Ba4Zn3Bi3 (Cm)

Ba4Zn3Bi3 was built from Ba2Zn3 (Immm) by replacing 50% of the Zn by Bi in an ordered pattern.

Method
The geometry is from PBEsol (our DFT code, 420 eV cutoff) under symmetry constraints.

Computing times, on virtual CPUs of a shared AMD EPYC server
Method | k-points | One run
PBEsol (our DFT code) | 5×5×4 | 97 s on 1 CPU
One run is the wall time to compute the 10-atom cell from scratch, at fixed geometry with those k-points, plus any analysis of its bands, orbitals and charges, which differs between methods.

A machine-learned potential finds that this structure, once disturbed, distorts and gains at least 6 meV per atom. The density of states is a broadened average over interpolated bands, and can be 20% or more from the value at the Fermi level itself.

Structure
Monoclinic, Cm (No. 8), with a = 8.833 Å, b = 10.297 Å, c = 8.007 Å, β = 111.7°
Zn 2a (0.763, 0, 0.775), 2a (0.160, 0, 0.244), 2a (0.861, 0, 0.104)
Bi 2a (0.160, 0, 0.894), 2a (0.645, 0, 0.389), 2a (0.375, 0, 0.599)
Ba 4b (0.016, 0.2995, 0.998), 4b (0.002, 0.1952, 0.500)

Properties
Property | PBEsol
Formation energy (eV/atom) | −0.487
Volume per atom (Å³) | 33.83
Bulk modulus (GPa) | 30
Density of states within 0.4 eV of E_F (states/eV per atom) | 0.58
Shear modulus (GPa) | 11
Debye temperature from elasticity (K) | 135

It has no band gap in PBEsol. OptPBE-vdW in the program VASP has no result, as its relaxation didn't settle in 14 steps. Local-orbital optB88-vdW in the program CP2K has no result, as its relaxation didn't settle in 14 steps.

Stability
At 0 K, PBEsol finds no imaginary vibration at the zone centre.